Relaxed structures: Be3N2

Biaxial strain was applied to Be3N2 in the (0001) plane. Positive strain is tensile. The atoms and the rest of the lattice relaxed, so that the only stress is the imposed one.

Be3N2 (P63/mmc), relaxed in LDA (Quantum ESPRESSO):
{"group": "P6_3/mmc", "cell": {"a": 2.812, "c": 9.613}, "sites": [["Be", "2b", 0, 0, 0.25], ["Be", "4f", "1/3", "2/3", 0.0781], ["N", "2a", 0, 0, 0], ["N", "2c", "1/3", "2/3", 0.25]]}

Be3N2 (P63/mmc), relaxed in TM (VASP):
{"group": "P6_3/mmc", "cell": {"a": 2.836, "c": 9.717}, "sites": [["Be", "2b", 0, 0, 0.25], ["Be", "4f", "1/3", "2/3", 0.0782], ["N", "2a", 0, 0, 0], ["N", "2c", "1/3", "2/3", 0.25]]}

Be3N2 (P63/mmc), -1.2% biaxial strain in the (0001) plane, relaxed in HSE06 (our DFT code):
{"group": "P6_3/mmc", "cell": {"a": 2.794, "c": 9.737}, "sites": [["Be", "2b", 0, 0, 0.25], ["Be", "4f", "1/3", "2/3", 0.0781], ["N", "2a", 0, 0, 0], ["N", "2c", "1/3", "2/3", 0.25]]}

Be3N2 (P63/mmc), -1.2% biaxial strain in the (0001) plane, relaxed in PBEsol (our DFT code):
{"group": "P6_3/mmc", "cell": {"a": 2.803, "c": 9.749}, "sites": [["Be", "2b", 0, 0, 0.25], ["Be", "4f", "1/3", "2/3", 0.0783], ["N", "2a", 0, 0, 0], ["N", "2c", "1/3", "2/3", 0.25]]}

Be3N2 (P63/mmc), -1.2% biaxial strain in the (0001) plane, relaxed in r2SCAN (our DFT code):
{"group": "P6_3/mmc", "cell": {"a": 2.802, "c": 9.766}, "sites": [["Be", "2b", 0, 0, 0.25], ["Be", "4f", "1/3", "2/3", 0.0782], ["N", "2a", 0, 0, 0], ["N", "2c", "1/3", "2/3", 0.25]]}

Be3N2 (P63/mmc), -1.2% biaxial strain in the (0001) plane, relaxed in TM (VASP):
{"group": "P6_3/mmc", "cell": {"a": 2.802, "c": 9.756}, "sites": [["Be", "2b", 0, 0, 0.25], ["Be", "4f", "1/3", "2/3", 0.0783], ["N", "2a", 0, 0, 0], ["N", "2c", "1/3", "2/3", 0.25]]}

Be3N2 (P63/mmc), +1.2% biaxial strain in the (0001) plane, relaxed in HSE06 (our DFT code):
{"group": "P6_3/mmc", "cell": {"a": 2.862, "c": 9.658}, "sites": [["Be", "2b", 0, 0, 0.25], ["Be", "4f", "1/3", "2/3", 0.0781], ["N", "2a", 0, 0, 0], ["N", "2c", "1/3", "2/3", 0.25]]}

Be3N2 (P63/mmc), +1.2% biaxial strain in the (0001) plane, relaxed in PBEsol (our DFT code):
{"group": "P6_3/mmc", "cell": {"a": 2.871, "c": 9.67}, "sites": [["Be", "2b", 0, 0, 0.25], ["Be", "4f", "1/3", "2/3", 0.0782], ["N", "2a", 0, 0, 0], ["N", "2c", "1/3", "2/3", 0.25]]}

Be3N2 (P63/mmc), +1.2% biaxial strain in the (0001) plane, relaxed in r2SCAN (our DFT code):
{"group": "P6_3/mmc", "cell": {"a": 2.87, "c": 9.689}, "sites": [["Be", "2b", 0, 0, 0.25], ["Be", "4f", "1/3", "2/3", 0.0782], ["N", "2a", 0, 0, 0], ["N", "2c", "1/3", "2/3", 0.25]]}

Be3N2 (P63/mmc), +1.2% biaxial strain in the (0001) plane, relaxed in TM (VASP):
{"group": "P6_3/mmc", "cell": {"a": 2.87, "c": 9.676}, "sites": [["Be", "2b", 0, 0, 0.25], ["Be", "4f", "1/3", "2/3", 0.0782], ["N", "2a", 0, 0, 0], ["N", "2c", "1/3", "2/3", 0.25]]}

Be3N2 (P63/mmc), +2.4% biaxial strain in the (0001) plane, relaxed in HSE06 (our DFT code):
{"group": "P6_3/mmc", "cell": {"a": 2.896, "c": 9.618}, "sites": [["Be", "2b", 0, 0, 0.25], ["Be", "4f", "1/3", "2/3", 0.0781], ["N", "2a", 0, 0, 0], ["N", "2c", "1/3", "2/3", 0.25]]}

Be3N2 (P63/mmc), +2.4% biaxial strain in the (0001) plane, relaxed in PBEsol (our DFT code):
{"group": "P6_3/mmc", "cell": {"a": 2.905, "c": 9.629}, "sites": [["Be", "2b", 0, 0, 0.25], ["Be", "4f", "1/3", "2/3", 0.0782], ["N", "2a", 0, 0, 0], ["N", "2c", "1/3", "2/3", 0.25]]}

Be3N2 (P63/mmc), +2.4% biaxial strain in the (0001) plane, relaxed in r2SCAN (our DFT code):
{"group": "P6_3/mmc", "cell": {"a": 2.904, "c": 9.65}, "sites": [["Be", "2b", 0, 0, 0.25], ["Be", "4f", "1/3", "2/3", 0.0783], ["N", "2a", 0, 0, 0], ["N", "2c", "1/3", "2/3", 0.25]]}

Be3N2 (P63/mmc), +2.4% biaxial strain in the (0001) plane, relaxed in LDA (Quantum ESPRESSO):
{"group": "P6_3/mmc", "cell": {"a": 2.88, "c": 9.534}, "sites": [["Be", "2b", 0, 0, 0.25], ["Be", "4f", "1/3", "2/3", 0.0779], ["N", "2a", 0, 0, 0], ["N", "2c", "1/3", "2/3", 0.25]]}

Be3N2 (P63/mmc), +2.4% biaxial strain in the (0001) plane, relaxed in TM (VASP):
{"group": "P6_3/mmc", "cell": {"a": 2.904, "c": 9.635}, "sites": [["Be", "2b", 0, 0, 0.25], ["Be", "4f", "1/3", "2/3", 0.0782], ["N", "2a", 0, 0, 0], ["N", "2c", "1/3", "2/3", 0.25]]}

Be3N2 (P63/mmc), +2.4% biaxial strain in the (0001) plane, other dimensions held, relaxed in HSE06 (our DFT code):
{"group": "P6_3/mmc", "cell": {"a": 2.896, "c": 9.698}, "sites": [["Be", "2b", 0, 0, 0.25], ["Be", "4f", "1/3", "2/3", 0.0782], ["N", "2a", 0, 0, 0], ["N", "2c", "1/3", "2/3", 0.25]]}

Be3N2 (P63/mmc), +2.4% biaxial strain in the (0001) plane, other dimensions held, relaxed in PBEsol (our DFT code):
{"group": "P6_3/mmc", "cell": {"a": 2.905, "c": 9.71}, "sites": [["Be", "2b", 0, 0, 0.25], ["Be", "4f", "1/3", "2/3", 0.0783], ["N", "2a", 0, 0, 0], ["N", "2c", "1/3", "2/3", 0.25]]}

Be3N2 (P63/mmc), +2.4% biaxial strain in the (0001) plane, other dimensions held, relaxed in r2SCAN (our DFT code):
{"group": "P6_3/mmc", "cell": {"a": 2.904, "c": 9.728}, "sites": [["Be", "2b", 0, 0, 0.25], ["Be", "4f", "1/3", "2/3", 0.0784], ["N", "2a", 0, 0, 0], ["N", "2c", "1/3", "2/3", 0.25]]}

Be3N2 (P63/mmc), +2.4% biaxial strain in the (0001) plane, other dimensions held, relaxed in TM (VASP):
{"group": "P6_3/mmc", "cell": {"a": 2.904, "c": 9.717}, "sites": [["Be", "2b", 0, 0, 0.25], ["Be", "4f", "1/3", "2/3", 0.0783], ["N", "2a", 0, 0, 0], ["N", "2c", "1/3", "2/3", 0.25]]}
